Hexagonal AgAuI2 from first principles

This crystal was built from KAuCl2 (P63/mmc) by replacing Cl by I, then replacing K by Ag.

Our DFT code relaxed the cell in r2SCAN, with our DFT code's soft PAW datasets, plane waves to 500 eV, Gaussian smearing of 0.02 eV. That geometry also served for the hybrid HSE06 (VASP). A copy was also relaxed with PBEsol (our DFT code).

Computing times, on virtual CPUs of a shared AMD EPYC server
Method | k-points | One run
r2SCAN (our DFT code) | 6×6×2 | 47 s on 1 CPU
PBEsol (our DFT code) | 6×6×2 | 22 s on 1 CPU
MS2 (GPAW) | 6×6×2 | not given
rMGGAC (VASP) | 6×6×2 | not given
r2SCAN0 (our DFT code) | 3×3×1 | 62 s on 1 CPU
HSE06 (VASP) | 3×3×1 | not given
One run is the wall time to compute the 8-atom cell from scratch, at fixed geometry with those k-points, plus any analysis of its bands, orbitals and charges, which differs between methods.

The cell's proportions changed by 32% as it relaxed. A machine-learned potential finds that this structure, once disturbed, distorts and gains at least 50 meV per atom. Spin-orbit coupling is left out of the properties listed below, though the crystal holds I. The formation energy's elemental references include the I2 molecule.

data_AgAuI2
_symmetry_space_group_name_H-M 'P63/mmc'
_symmetry_Int_Tables_number 194
_cell_length_a 4.489
_cell_length_b 4.489
_cell_length_c 16.623
_cell_angle_alpha 90
_cell_angle_beta 90
_cell_angle_gamma 120
loop_
_atom_site_label
_atom_site_fract_x
_atom_site_fract_y
_atom_site_fract_z
I1 0.3333 0.6667 0.0958
Ag1 0 0 0
Au1 0.3333 0.6667 0.25

Ag has 6 I at 3.04 Å.

Property | r2SCAN | HSE06 | PBEsol
Band gap (eV) | 1.49 | 2.17 | 0.94
Formation energy (eV/atom) | −0.232 | n/a | −0.149
Volume per atom (Å³) | 36.26 | n/a | 34.50
Mean static permittivity | 7.4 | n/a | n/a
Harmonic-mean electron mass (m_e) | 0.261 | n/a | 0.233

r2SCAN0 typically makes a semiconductor's gap 0.7 eV too wide. The hybrid r2SCAN0 in our DFT code disagrees on the band gap, giving 3.18 eV.

At 0 K, r2SCAN finds a vibration that is very soft or unstable.